Relaxed structures: Nb2In

One point defect at a time was put into Nb2In: Nb vacancy; In-on-Nb antisite; In vacancy. The perfect cell has 27 atoms. Its lattice was held, and the atoms relaxed.

Nb2In (I4/mmm), relaxed in r2SCAN+SOC:
{"group": "I4/mmm", "cell": {"a": 3.498, "c": 9.487}, "sites": [["In", "2a", 0, 0, 0], ["Nb", "4e", 0, 0, 0.3203]]}

A neutral Nb vacancy in Nb2In (I4/mmm), 27-atom cell, relaxed in r2SCAN (doubtful: the result may have an error that comes from the set-up or the analysis):
{"group": "I4mm", "cell": {"a": 10.493, "c": 9.491}, "sites": [["In", "2a", 0, 0, 0.656], ["In", "8c", 0.1711, 0.1711, 0.1671], ["In", "8d", 0, 0.3277, 0.6683], ["Nb", "2a", 0, 0, 0.3377], ["Nb", "8c", 0.159, 0.159, 0.8526], ["Nb", "8c", 0.168, 0.168, 0.4812], ["Nb", "8d", 0, 0.3334, 0.3438], ["Nb", "8d", 0, 0.3339, 0.9918]]}

A neutral Nb vacancy in Nb2In (I4/mmm), 27-atom cell, relaxed in PBEsol (doubtful: the result may have an error that comes from the set-up or the analysis):
{"group": "I4mm", "cell": {"a": 10.414, "c": 9.383}, "sites": [["In", "2a", 0, 0, 0.6569], ["In", "8c", 0.1706, 0.1706, 0.167], ["In", "8d", 0, 0.3279, 0.6683], ["Nb", "2a", 0, 0, 0.3383], ["Nb", "8c", 0.1591, 0.1591, 0.8525], ["Nb", "8c", 0.1678, 0.1678, 0.4818], ["Nb", "8d", 0, 0.3335, 0.3436], ["Nb", "8d", 0, 0.3343, 0.9914]]}

A neutral In-on-Nb antisite in Nb2In (I4/mmm), 27-atom cell, relaxed in r2SCAN (doubtful: the result may have an error that comes from the set-up or the analysis):
{"group": "I4mm", "cell": {"a": 10.493, "c": 9.491}, "sites": [["In", "2a", 0, 0, 0.008], ["In", "2a", 0, 0, 0.657], ["In", "8c", 0.1714, 0.1714, 0.17], ["In", "8d", 0, 0.3332, 0.666], ["Nb", "2a", 0, 0, 0.3461], ["Nb", "8c", 0.1661, 0.1661, 0.8429], ["Nb", "8c", 0.168, 0.168, 0.4838], ["Nb", "8d", 0, 0.3293, 0.9876], ["Nb", "8d", 0, 0.3346, 0.3469]]}

A neutral In-on-Nb antisite in Nb2In (I4/mmm), 27-atom cell, relaxed in PBEsol (doubtful: the result may have an error that comes from the set-up or the analysis):
{"group": "I4mm", "cell": {"a": 10.414, "c": 9.383}, "sites": [["In", "2a", 0, 0, 0.0079], ["In", "2a", 0, 0, 0.6579], ["In", "8c", 0.1714, 0.1714, 0.1698], ["In", "8d", 0, 0.3331, 0.6661], ["Nb", "2a", 0, 0, 0.346], ["Nb", "8c", 0.1661, 0.1661, 0.8426], ["Nb", "8c", 0.1678, 0.1678, 0.4843], ["Nb", "8d", 0, 0.3299, 0.9876], ["Nb", "8d", 0, 0.3345, 0.3466]]}

A neutral In vacancy in Nb2In (I4/mmm), 27-atom cell, relaxed in r2SCAN:
{"group": "I4/mmm", "cell": {"a": 10.493, "c": 9.491}, "sites": [["In", "8h", 0.1799, 0.1799, 0.5], ["In", "8i", 0, 0.3291, 0], ["Nb", "4e", 0, 0, 0.3501], ["Nb", "16m", 0.1558, 0.1558, 0.1832], ["Nb", "16n", 0, 0.3336, 0.3226]]}

A neutral In vacancy in Nb2In (I4/mmm), 27-atom cell, relaxed in PBEsol:
{"group": "I4/mmm", "cell": {"a": 10.414, "c": 9.383}, "sites": [["In", "8h", 0.1798, 0.1798, 0.5], ["In", "8i", 0, 0.3296, 0], ["Nb", "4e", 0, 0, 0.351], ["Nb", "16m", 0.156, 0.156, 0.183], ["Nb", "16n", 0, 0.3337, 0.3226]]}

A neutral In vacancy in Nb2In (I4/mmm), 27-atom cell, relaxed in r2SCAN+SOC:
{"group": "I4/mmm", "cell": {"a": 10.493, "c": 9.487}, "sites": [["In", "8h", 0.1799, 0.1799, 0.5], ["In", "8i", 0, 0.3289, 0], ["Nb", "4e", 0, 0, 0.3506], ["Nb", "16m", 0.156, 0.156, 0.1832], ["Nb", "16n", 0, 0.3337, 0.3227]]}
